Relaxed structures: Ba5Ga5Sn

Biaxial strain was applied to Ba5Ga5Sn in the (0001) plane. Positive strain is tensile. Indices refer to the conventional cell of the ordered crystal (P-6m2). The atoms and the rest of the lattice relaxed, so that the only stress is the imposed one.

Ba5Ga5Sn (P-6m2), relaxed in LDA (our DFT code):
{"group": "P-6m2", "cell": {"a": 5.835, "c": 10.641}, "sites": [["Ba", "1e", "2/3", "1/3", 0], ["Ba", "2g", 0, 0, 0.3306], ["Ba", "2h", "1/3", "2/3", 0.2027], ["Ga", "2i", "2/3", "1/3", 0.3245], ["Ga", "3k", 0.0285, 0.5142, 0.5], ["Sn", "1a", 0, 0, 0]]}

Ba5Ga5Sn (P-6m2), relaxed in r2SCAN+D3(BJ) (our DFT code):
{"group": "P-6m2", "cell": {"a": 5.95, "c": 10.936}, "sites": [["Ba", "1e", "2/3", "1/3", 0], ["Ba", "2g", 0, 0, 0.3305], ["Ba", "2h", "1/3", "2/3", 0.2033], ["Ga", "2i", "2/3", "1/3", 0.3274], ["Ga", "3k", 0.0276, 0.5138, 0.5], ["Sn", "1a", 0, 0, 0]]}

Ba5Ga5Sn (P-6m2), +1.2% biaxial strain in the (0001) plane, relaxed in r2SCAN (our DFT code):
{"group": "P-6m2", "cell": {"a": 6.069, "c": 10.909}, "sites": [["Ba", "1e", "2/3", "1/3", 0], ["Ba", "2g", 0, 0, 0.3308], ["Ba", "2h", "1/3", "2/3", 0.205], ["Ga", "2i", "2/3", "1/3", 0.3312], ["Ga", "3k", 0.0337, 0.5168, 0.5], ["Sn", "1a", 0, 0, 0]]}

Ba5Ga5Sn (P-6m2), +1.2% biaxial strain in the (0001) plane, relaxed in PBEsol (VASP):
{"group": "P-6m2", "cell": {"a": 5.986, "c": 10.709}, "sites": [["Ba", "1e", "2/3", "1/3", 0], ["Ba", "2g", 0, 0, 0.3309], ["Ba", "2h", "1/3", "2/3", 0.2035], ["Ga", "2i", "2/3", "1/3", 0.3255], ["Ga", "3k", 0.0307, 0.5154, 0.5], ["Sn", "1a", 0, 0, 0]]}

Ba5Ga5Sn (P-6m2), +1.2% biaxial strain in the (0001) plane, relaxed in r2SCAN+D3(BJ) (our DFT code):
{"group": "P-6m2", "cell": {"a": 6.021, "c": 10.857}, "sites": [["Ba", "1e", "2/3", "1/3", 0], ["Ba", "2g", 0, 0, 0.3304], ["Ba", "2h", "1/3", "2/3", 0.204], ["Ga", "2i", "2/3", "1/3", 0.329], ["Ga", "3k", 0.0315, 0.5157, 0.5], ["Sn", "1a", 0, 0, 0]]}

Ba5Ga5Sn (P-6m2), +1.2% biaxial strain in the (0001) plane, relaxed in HSE06 (our DFT code):
{"group": "P-6m2", "cell": {"a": 6.08, "c": 10.968}, "sites": [["Ba", "1e", "2/3", "1/3", 0], ["Ba", "2g", 0, 0, 0.3311], ["Ba", "2h", "1/3", "2/3", 0.2041], ["Ga", "2i", "2/3", "1/3", 0.3269], ["Ga", "3k", 0.0285, 0.5143, 0.5], ["Sn", "1a", 0, 0, 0]]}

Ba5Ga5Sn (P-6m2), +2.4% biaxial strain in the (0001) plane, relaxed in r2SCAN (our DFT code):
{"group": "P-6m2", "cell": {"a": 6.141, "c": 10.717}, "sites": [["Ba", "1e", "2/3", "1/3", 0], ["Ba", "2g", 0, 0, 0.332], ["Ba", "2h", "1/3", "2/3", 0.2054], ["Ga", "2i", "2/3", "1/3", 0.3404], ["Ga", "3k", 0.0472, 0.5236, 0.5], ["Sn", "1a", 0, 0, 0]]}

Ba5Ga5Sn (P-6m2), +2.4% biaxial strain in the (0001) plane, relaxed in PBEsol (VASP):
{"group": "P-6m2", "cell": {"a": 6.057, "c": 10.613}, "sites": [["Ba", "1e", "2/3", "1/3", 0], ["Ba", "2g", 0, 0, 0.331], ["Ba", "2h", "1/3", "2/3", 0.2037], ["Ga", "2i", "2/3", "1/3", 0.3289], ["Ga", "3k", 0.0364, 0.5182, 0.5], ["Sn", "1a", 0, 0, 0]]}

Ba5Ga5Sn (P-6m2), +2.4% biaxial strain in the (0001) plane, relaxed in r2SCAN+D3(BJ) (our DFT code):
{"group": "P-6m2", "cell": {"a": 6.093, "c": 10.697}, "sites": [["Ba", "1e", "2/3", "1/3", 0], ["Ba", "2g", 0, 0, 0.3311], ["Ba", "2h", "1/3", "2/3", 0.2043], ["Ga", "2i", "2/3", "1/3", 0.3355], ["Ga", "3k", 0.0421, 0.5211, 0.5], ["Sn", "1a", 0, 0, 0]]}

Ba5Ga5Sn (P-6m2), +2.4% biaxial strain in the (0001) plane, relaxed in HSE06 (our DFT code):
{"group": "P-6m2", "cell": {"a": 6.152, "c": 10.756}, "sites": [["Ba", "1e", "2/3", "1/3", 0], ["Ba", "2g", 0, 0, 0.3318], ["Ba", "2h", "1/3", "2/3", 0.2048], ["Ga", "2i", "2/3", "1/3", 0.3371], ["Ga", "3k", 0.0446, 0.5223, 0.5], ["Sn", "1a", 0, 0, 0]]}

Ba5Ga5Sn (P-6m2), +3.6% biaxial strain in the (0001) plane, relaxed in r2SCAN (our DFT code):
{"group": "P-6m2", "cell": {"a": 6.213, "c": 10.618}, "sites": [["Ba", "1e", "2/3", "1/3", 0], ["Ba", "2g", 0, 0, 0.3327], ["Ba", "2h", "1/3", "2/3", 0.2055], ["Ga", "2i", "2/3", "1/3", 0.3451], ["Ga", "3k", 0.0521, 0.5261, 0.5], ["Sn", "1a", 0, 0, 0]]}

Ba5Ga5Sn (P-6m2), +3.6% biaxial strain in the (0001) plane, relaxed in PBEsol (VASP):
{"group": "P-6m2", "cell": {"a": 6.128, "c": 10.484}, "sites": [["Ba", "1e", "2/3", "1/3", 0], ["Ba", "2g", 0, 0, 0.332], ["Ba", "2h", "1/3", "2/3", 0.2037], ["Ga", "2i", "2/3", "1/3", 0.3345], ["Ga", "3k", 0.0438, 0.5219, 0.5], ["Sn", "1a", 0, 0, 0]]}

Ba5Ga5Sn (P-6m2), +3.6% biaxial strain in the (0001) plane, relaxed in LDA (our DFT code):
{"group": "P-6m2", "cell": {"a": 6.045, "c": 10.34}, "sites": [["Ba", "1e", "2/3", "1/3", 0], ["Ba", "2g", 0, 0, 0.3318], ["Ba", "2h", "1/3", "2/3", 0.203], ["Ga", "2i", "2/3", "1/3", 0.3348], ["Ga", "3k", 0.0442, 0.5221, 0.5], ["Sn", "1a", 0, 0, 0]]}

Ba5Ga5Sn (P-6m2), +3.6% biaxial strain in the (0001) plane, relaxed in r2SCAN+D3(BJ) (our DFT code):
{"group": "P-6m2", "cell": {"a": 6.164, "c": 10.549}, "sites": [["Ba", "1e", "2/3", "1/3", 0], ["Ba", "2g", 0, 0, 0.3324], ["Ba", "2h", "1/3", "2/3", 0.2045], ["Ga", "2i", "2/3", "1/3", 0.343], ["Ga", "3k", 0.0511, 0.5255, 0.5], ["Sn", "1a", 0, 0, 0]]}

Ba5Ga5Sn (P-6m2), +3.6% biaxial strain in the (0001) plane, relaxed in HSE06 (our DFT code):
{"group": "P-6m2", "cell": {"a": 6.224, "c": 10.647}, "sites": [["Ba", "1e", "2/3", "1/3", 0], ["Ba", "2g", 0, 0, 0.3327], ["Ba", "2h", "1/3", "2/3", 0.2053], ["Ga", "2i", "2/3", "1/3", 0.3429], ["Ga", "3k", 0.0508, 0.5254, 0.5], ["Sn", "1a", 0, 0, 0]]}

Ba5Ga5Sn (P-6m2), +3.6% biaxial strain in the (0001) plane, other dimensions held, relaxed in r2SCAN (our DFT code):
{"group": "P-6m2", "cell": {"a": 6.213, "c": 11.002}, "sites": [["Ba", "1e", "2/3", "1/3", 0], ["Ba", "2g", 0, 0, 0.3332], ["Ba", "2h", "1/3", "2/3", 0.2087], ["Ga", "2i", "2/3", "1/3", 0.3453], ["Ga", "3k", 0.0491, 0.5245, 0.5], ["Sn", "1a", 0, 0, 0]]}

Ba5Ga5Sn (P-6m2), +3.6% biaxial strain in the (0001) plane, other dimensions held, relaxed in PBEsol (VASP):
{"group": "P-6m2", "cell": {"a": 6.128, "c": 10.78}, "sites": [["Ba", "1e", "2/3", "1/3", 0], ["Ba", "2g", 0, 0, 0.3318], ["Ba", "2h", "1/3", "2/3", 0.2057], ["Ga", "2i", "2/3", "1/3", 0.3324], ["Ga", "3k", 0.0383, 0.5192, 0.5], ["Sn", "1a", 0, 0, 0]]}

Ba5Ga5Sn (P-6m2), +3.6% biaxial strain in the (0001) plane, other dimensions held, relaxed in r2SCAN+D3(BJ) (our DFT code):
{"group": "P-6m2", "cell": {"a": 6.164, "c": 10.934}, "sites": [["Ba", "1e", "2/3", "1/3", 0], ["Ba", "2g", 0, 0, 0.3322], ["Ba", "2h", "1/3", "2/3", 0.2071], ["Ga", "2i", "2/3", "1/3", 0.3401], ["Ga", "3k", 0.0448, 0.5224, 0.5], ["Sn", "1a", 0, 0, 0]]}

Ba5Ga5Sn (P-6m2), +3.6% biaxial strain in the (0001) plane, other dimensions held, relaxed in HSE06 (our DFT code):
{"group": "P-6m2", "cell": {"a": 6.224, "c": 11.03}, "sites": [["Ba", "1e", "2/3", "1/3", 0], ["Ba", "2g", 0, 0, 0.3334], ["Ba", "2h", "1/3", "2/3", 0.2079], ["Ga", "2i", "2/3", "1/3", 0.3431], ["Ga", "3k", 0.0477, 0.5239, 0.5], ["Sn", "1a", 0, 0, 0]]}
